Relaxed structures: Mg3Ag12Al

One point defect at a time was put into Mg3Ag12Al: Al-on-Mg antisite (site 2 of 2); Ag vacancy (site 4 of 5). The perfect cell has 32 atoms. Its lattice was held, and the atoms relaxed.

A neutral Al-on-Mg antisite (site 2 of 2) in Mg3Ag12Al (P4/mmm), 32-atom cell, relaxed in r2SCAN:
{"group": "I4mm", "cell": {"a": 5.855, "c": 32.265}, "sites": [["Ag", "4b", 0, 0.5, 0.0006], ["Ag", "4b", 0, 0.5, 0.1266], ["Ag", "4b", 0, 0.5, 0.2492], ["Ag", "4b", 0, 0.5, 0.3735], ["Ag", "8c", 0.247, 0.247, 0.1887], ["Ag", "8c", 0.2474, 0.2474, 0.0644], ["Ag", "8c", 0.2485, 0.2485, 0.8098], ["Ag", "8c", 0.2487, 0.2487, 0.4371], ["Al", "2a", 0, 0, 0.1264], ["Al", "2a", 0, 0, 0.2511], ["Al", "2a", 0, 0, 0.7475], ["Mg", "2a", 0, 0, 0.3727], ["Mg", "2a", 0, 0, 0.5019], ["Mg", "2a", 0, 0, 0.6266], ["Mg", "2a", 0, 0, 0.8739], ["Mg", "2a", 0, 0, 0.9998]]}

A neutral Al-on-Mg antisite (site 2 of 2) in Mg3Ag12Al (P4/mmm), 32-atom cell, relaxed in PBEsol:
{"group": "I4mm", "cell": {"a": 5.794, "c": 32.027}, "sites": [["Ag", "4b", 0, 0.5, 0.0006], ["Ag", "4b", 0, 0.5, 0.1265], ["Ag", "4b", 0, 0.5, 0.2493], ["Ag", "4b", 0, 0.5, 0.3736], ["Ag", "8c", 0.2473, 0.2473, 0.1887], ["Ag", "8c", 0.2475, 0.2475, 0.0643], ["Ag", "8c", 0.2489, 0.2489, 0.81], ["Ag", "8c", 0.249, 0.249, 0.4371], ["Al", "2a", 0, 0, 0.1263], ["Al", "2a", 0, 0, 0.2508], ["Al", "2a", 0, 0, 0.748], ["Mg", "2a", 0, 0, 0.3731], ["Mg", "2a", 0, 0, 0.5015], ["Mg", "2a", 0, 0, 0.6265], ["Mg", "2a", 0, 0, 0.8739], ["Mg", "2a", 0, 0, 0.9999]]}

A neutral Ag vacancy (site 4 of 5) in Mg3Ag12Al (P4/mmm), 32-atom cell, relaxed in r2SCAN:
31
Lattice="-4.1402 -4.1402 0 4.1402 -4.1402 0 0 4.1402 16.1326" pbc="T T T"
Ag -2.045 -2.07 0.038
Ag 2.045 -2.07 0.038
Mg 0 -8.208 0.085
Mg 0 -4.212 0.085
Ag -2.07 -4.14 2.039
Ag 2.07 -4.14 2.039
Ag 0 -2.07 2.036
Mg 0 -4.2 4.003
Ag -2.045 -2.07 4.034
Ag 2.045 -2.07 4.034
Mg 0 0.06 4.003
Ag 0 -6.21 6.045
Ag -2.07 -4.14 6.081
Ag 2.07 -4.14 6.081
Ag 0 -2.07 6.13
Al 0 -4.15 8.047
Ag -2.103 -2.07 8.045
Ag 2.103 -2.07 8.045
Al 0 0.01 8.047
Ag 0 -2.07 9.98
Ag -2.07 0 10.008
Ag 2.07 0 10.008
Ag 0 2.07 10.037
Mg 0 -4.129 12.068
Ag -2.058 -2.07 12.081
Ag 2.058 -2.07 12.081
Mg 0 -0.011 12.068
Ag -2.07 0 14.137
Ag 2.07 0 14.137
Ag 0 2.07 14.106
Ag 0 -2.07 14.155

A neutral Ag vacancy (site 4 of 5) in Mg3Ag12Al (P4/mmm), 32-atom cell, relaxed in PBEsol:
31
Lattice="-4.0971 -4.0971 0 4.0971 -4.0971 0 0 4.0971 16.0133" pbc="T T T"
Ag -2.022 -2.049 0.035
Ag 2.022 -2.049 0.035
Mg 0 -8.12 0.081
Mg 0 -4.171 0.081
Ag -2.049 -4.097 2.022
Ag 2.049 -4.097 2.022
Ag 0 -2.049 2.019
Mg 0 -4.162 3.97
Ag -2.02 -2.049 4.004
Ag 2.02 -2.049 4.004
Mg 0 0.064 3.97
Ag 0 -6.146 6.007
Ag -2.049 -4.097 6.032
Ag 2.049 -4.097 6.032
Ag 0 -2.049 6.081
Al 0 -4.106 7.99
Ag -2.077 -2.049 7.986
Ag 2.077 -2.049 7.986
Al 0 0.009 7.99
Ag 0 -2.049 9.913
Ag -2.049 0 9.937
Ag 2.049 0 9.937
Ag 0 2.049 9.961
Mg 0 -4.089 11.983
Ag -2.039 -2.049 11.994
Ag 2.039 -2.049 11.994
Mg 0 -0.008 11.983
Ag 0 -2.049 14.044
Ag -2.049 0 14.034
Ag 2.049 0 14.034
Ag 0 2.049 14.003
